Relaxed structures: HfPdNiAl

Superlattices of HfPdNiAl and TiPdNiAl were built with (110) interfaces. Each has n planes of Hf and then n of Ti, and n was varied. Each stands free: its atoms and lattice relaxed, so the two kinds of layer share one in-plane lattice. The two pure crystals are given unstrained, in the same structure.

HfTiPd2Ni2Al2 (P-4m2), 1 + 1 superlattice, relaxed in PBEsol (VASP):
{"group": "P-4m2", "cell": {"a": 4.322, "c": 6.107}, "sites": [["Al", "1b", 0.5, 0.5, 0], ["Al", "1d", 0, 0, 0.5], ["Hf", "1c", 0.5, 0.5, 0.5], ["Ni", "2g", 0, 0.5, 0.7642], ["Pd", "2g", 0, 0.5, 0.2388], ["Ti", "1a", 0, 0, 0]]}

HfTiPd2Ni2Al2 (P-4m2), 1 + 1 superlattice, relaxed in LDA (Quantum ESPRESSO):
{"group": "P-4m2", "cell": {"a": 4.274, "c": 6.08}, "sites": [["Al", "1b", 0.5, 0.5, 0], ["Al", "1d", 0, 0, 0.5], ["Hf", "1c", 0.5, 0.5, 0.5], ["Ni", "2g", 0, 0.5, 0.7647], ["Pd", "2g", 0, 0.5, 0.2383], ["Ti", "1a", 0, 0, 0]]}

HfTiPd2Ni2Al2 (Pmn21), 2 + 2 superlattice, relaxed in PBEsol (VASP):
{"group": "Pmn2_1", "cell": {"a": 4.32, "b": 8.679, "c": 6.087}, "sites": [["Al", "2a", 0, 0.3727, 0.5023], ["Al", "2a", 0, 0.8776, 0.4983], ["Hf", "2a", 0, 0.3745, 0.9994], ["Ni", "2a", 0, 0.1204, 0.2572], ["Ni", "2a", 0, 0.6368, 0.2374], ["Pd", "2a", 0, 0.1205, 0.7445], ["Pd", "2a", 0, 0.6352, 0.7598], ["Ti", "2a", 0, 0.8798, 0.0011]]}

TiPdNiAl (F-43m), relaxed in PBEsol (VASP):
{"group": "F-43m", "cell": {"a": 6.02}, "sites": [["Al", "4b", 0, 0, 0.5], ["Ni", "4c", 0.25, 0.25, 0.25], ["Pd", "4d", 0.25, 0.25, 0.75], ["Ti", "4a", 0, 0, 0]]}

TiPdNiAl (F-43m), relaxed in LDA (Quantum ESPRESSO):
{"group": "F-43m", "cell": {"a": 5.964}, "sites": [["Al", "4b", 0, 0, 0.5], ["Ni", "4c", 0.25, 0.25, 0.25], ["Pd", "4d", 0.25, 0.25, 0.75], ["Ti", "4a", 0, 0, 0]]}
